Computed properties of Sc2SnSe3S (Cm)

This crystal was derived from Y2SnTe4 (C2/m) by replacing Te by Se, then replacing Y by Sc, then replacing 25% of the Se by S in an ordered pattern.

r2SCAN: meta-GGA DFT, gave the structure
HSE06: hybrid DFT, relaxed for itself
PBEsol: plane-wave DFT, relaxed for itself

Computing times, on virtual CPUs of a shared AMD EPYC server
Method | k-points | One run
r2SCAN | 7×4×7 | 2.5 min on 1 CPU
PBEsol | 7×4×7 | 72 s on 1 CPU
r2SCAN+SOC | 7×4×7 | 2.8 min on 2 CPUs
HSE06 | 4×3×4 | 2.2 min on 1 CPU
One run is the wall time to compute the 7-atom cell from scratch, at fixed geometry with those k-points, plus any analysis of its bands, orbitals and charges, which differs between methods. Semilocal runs correct the energies, forces and stresses of HSE06 for a coarse k-mesh, and a single run's time leaves them out.

The formation energy's elemental references include the S8 molecule. The HSE06 k-mesh is coarse, which can put its gap about 0.05 eV off.

Property | Method and value
Band gap (eV) | r2SCAN gives 0.44, HSE06 gives 0.74, PBEsol gives 0.12
Formation energy (eV/atom) | r2SCAN gives −1.541, HSE06 gives −1.523, PBEsol gives −1.368
Volume per atom (Å³) | r2SCAN gives 25.95, HSE06 gives 26.02, PBEsol gives 25.09
Bulk modulus (GPa) | PBEsol gives 49
Harmonic-mean electron mass (m_e) | r2SCAN gives 0.403, HSE06 gives 0.358
Harmonic-mean hole mass (m_e) | r2SCAN gives 0.58, HSE06 gives 0.43

In r2SCAN the gap is indirect; the conduction edge is mainly Sc d and Sn p.

At 0 K, r2SCAN finds no imaginary vibration at the zone centre. Its r2SCAN energy of mixing from Sc2SnSe4 and Sc2SnS4 in the C2/m structure is −3 meV/atom.

data_Sc2SnSe3S
_symmetry_space_group_name_H-M 'Cm'
_symmetry_Int_Tables_number 8
_cell_length_a 15.432
_cell_length_b 3.9
_cell_length_c 6.679
_cell_angle_alpha 90
_cell_angle_beta 115.38
_cell_angle_gamma 90
loop_
_atom_site_label
_atom_site_fract_x
_atom_site_fract_y
_atom_site_fract_z
Sc1 0.7399 0 0.7252
Sc2 0.2658 0 0.2842
Sn1 0.0028 0 0.9929
S1 0.8529 0 0.5309
Se1 0.135 0 0.4629
Se2 0.6469 0 0.9878
Se3 0.3567 0 0.0161